Relaxed structures: W2Se3Te

The Se and Te atoms of W2Se3Te were arranged in different patterns on the sites that they share. All patterns used one cell of 12 atoms with 8 of these sites, and the atoms and the lattice relaxed.

W2Se3Te (P3m1), P3m1 order with 6% unlike pairs, relaxed in rev-vdW-DF2 (VASP):
{"group": "P3m1", "cell": {"a": 3.359, "c": 13.346}, "sites": [["Se", "1a", 0, 0, 0.3846], ["Se", "1c", "2/3", "1/3", 0.6207], ["Se", "1c", "2/3", "1/3", 0.8705], ["Te", "1a", 0, 0, 0.1179], ["W", "1a", 0, 0, 0.7457], ["W", "1c", "2/3", "1/3", 0.2607]]}

W2Se3Te (P3m1), P3m1 order with 24% unlike pairs, relaxed in rev-vdW-DF2 (VASP):
{"group": "P3m1", "cell": {"a": 3.359, "c": 13.346}, "sites": [["Se", "1a", 0, 0, 0.8878], ["Se", "1b", "1/3", "2/3", 0.1239], ["Se", "1b", "1/3", "2/3", 0.3737], ["Te", "1a", 0, 0, 0.621], ["W", "1a", 0, 0, 0.2489], ["W", "1b", "1/3", "2/3", 0.7638]]}

W2Se3Te (P3m1), P3m1 order with 15% unlike pairs, relaxed in rev-vdW-DF2 (VASP):
{"group": "P3m1", "cell": {"a": 3.359, "c": 26.69}, "sites": [["Se", "1a", 0, 0, 0.0598], ["Se", "1a", 0, 0, 0.1847], ["Se", "1a", 0, 0, 0.5594], ["Se", "1b", "1/3", "2/3", 0.3028], ["Se", "1b", "1/3", "2/3", 0.8165], ["Se", "1b", "1/3", "2/3", 0.9414], ["Te", "1a", 0, 0, 0.6928], ["Te", "1b", "1/3", "2/3", 0.4362], ["W", "1a", 0, 0, 0.3647], ["W", "1a", 0, 0, 0.879], ["W", "1b", "1/3", "2/3", 0.1222], ["W", "1b", "1/3", "2/3", 0.6214]]}

W2Se3Te (P-3m1), relaxed in rev-vdW-DF2 (VASP):
{"group": "P-3m1", "cell": {"a": 3.359, "c": 26.721}, "sites": [["Se", "2d", "1/3", "2/3", 0.302], ["Se", "2d", "1/3", "2/3", 0.8161], ["Se", "2d", "1/3", "2/3", 0.9408], ["Te", "2d", "1/3", "2/3", 0.4353], ["W", "2d", "1/3", "2/3", 0.1216], ["W", "2d", "1/3", "2/3", 0.636]]}
